Relaxed structures: Ag3AsO4

In Ag3AsO4, one Ag atom in 12 was replaced by Na, Cd or Au. All runs used one cell of 32 atoms, in which the atoms and the lattice relaxed.

Ag3AsO4 (R3c), relaxed in PBEsol:
{"group": "R3c", "cell": {"a": 8.72, "c": 10.359}, "sites": [["Ag", "18b", 0.0411, 0.274, 0.0026], ["As", "6a", 0, 0, 0.2375], ["O", "6a", 0, 0, 0.401], ["O", "18b", 0.2098, 0.4535, 0.8462]]}

Na substituting for Ag in Ag3AsO4 (R3c), 1 in 12, relaxed in PBEsol:
32
Lattice="4.452 -2.3507 7.0069 -4.3415 -2.4935 6.8864 -0.1792 -4.9969 -7.0016" pbc="T T T"
As -0.201 -5.031 -4.466
O -0.218 -5.121 -2.772
Ag 1.254 -6.658 -1.807
Ag 0.832 -2.985 -1.684
Ag -2.409 -5.209 -1.631
O -1.437 -4.147 0.071
O 0.085 -6.51 0.155
O 1.345 -4.028 0.188
As -0.056 -4.901 0.75
Ag 0.764 -7.829 1.759
Ag 2.218 -2.753 1.79
O -0.123 -1.581 1.834
O -3.05 -6.766 1.91
O 2.978 -6.376 1.972
O -0.129 -4.871 2.434
Na -1.237 -3.051 3.287
Ag -1.457 -6.7 3.491
Ag 2.194 -5.139 3.551
O -3.878 -4.094 3.575
O -0.133 -6.391 5.218
O 1.497 -4.112 5.323
O -1.271 -3.843 5.451
As 0.033 -4.828 5.915
Ag -1.148 -7.975 6.682
Ag 3.081 -4.037 6.968
Ag -2.097 -2.69 7.08
O 0.155 -4.965 7.612
Ag 0.918 -6.969 8.259
O -1.289 -4.304 10.473
O 1.474 -3.841 10.629
As 0.193 -4.874 11.141
O 0.12 -4.821 12.844

Cd substituting for Ag in Ag3AsO4 (R3c), 1 in 12, relaxed in PBEsol:
32
Lattice="4.483 -2.354 7.1848 -4.1926 -2.5849 6.9207 -0.3429 -4.9707 -7.066" pbc="T T T"
As -0.231 -5.141 -4.433
O -0.455 -5.34 -2.739
Ag 0.844 -3.13 -1.709
Ag 1.178 -6.627 -1.564
Ag -2.542 -7.095 -0.187
O -0.33 -6.466 0.231
O 1.21 -4.127 0.228
O -1.595 -3.94 0.298
As -0.246 -4.856 0.829
Ag 0.939 -7.895 1.631
O 0.14 -1.764 1.978
O -2.98 -6.879 2.13
O 2.904 -6.651 2.058
O -0.21 -4.899 2.546
Ag 2.218 -5.063 3.463
Cd -0.923 -3.012 3.494
Ag -1.275 -6.899 3.615
Ag 2.018 -7.241 5.261
O 1.424 -4.052 5.27
O -0.069 -6.443 5.49
O -1.341 -3.936 5.46
As 0.051 -4.784 6.005
Ag -1.026 -8.038 6.964
Ag 3.282 -4.108 6.983
O 0.184 -4.734 7.707
Ag 0.927 -6.939 8.547
Ag -1.836 -5.405 8.69
O -1.134 -4.378 10.669
O 1.661 -4.205 10.665
O 0.431 -6.72 10.814
As 0.308 -5.07 11.286
O 0.297 -4.967 13.013

Au substituting for Ag in Ag3AsO4 (R3c), 1 in 12, relaxed in PBEsol (doubtful: the result may have an error that comes from the set-up or the analysis):
32
Lattice="4.42 -2.4806 6.8258 -4.3887 -2.38 6.843 0.0715 -5.1514 -6.9396" pbc="T T T"
As 0.023 -5.066 -4.461
O -0.013 -4.897 -2.782
Ag 1.491 -6.768 -1.831
Ag -2.176 -5.331 -1.728
Ag 0.891 -2.915 -1.671
O 0.154 -6.685 -0.116
O 1.361 -4.14 0.078
O -1.419 -4.412 0.163
As 0.07 -5.137 0.647
Ag 0.93 -8.071 1.495
O -2.883 -6.902 1.725
O 3.113 -6.715 1.666
Ag 2.165 -2.843 1.681
Ag -2.799 -4.09 1.832
O -0.195 -1.602 2.001
O 0.192 -5.345 2.316
Ag 2.343 -5.261 3.307
Ag -1.421 -6.76 3.392
Au -0.689 -2.84 3.543
O -1.187 -4.023 5.117
O -0.107 -6.595 5.171
O 1.62 -4.397 5.267
As 0.108 -5.002 5.782
Ag -0.756 -7.94 6.75
Ag -2.18 -2.723 6.769
Ag 3.058 -4.297 6.938
O -0.039 -4.977 7.466
O 0.222 -6.461 10.344
O -1.499 -4.262 10.373
O 1.236 -3.823 10.414
As 0.002 -4.864 10.975
O 0.016 -4.941 12.672
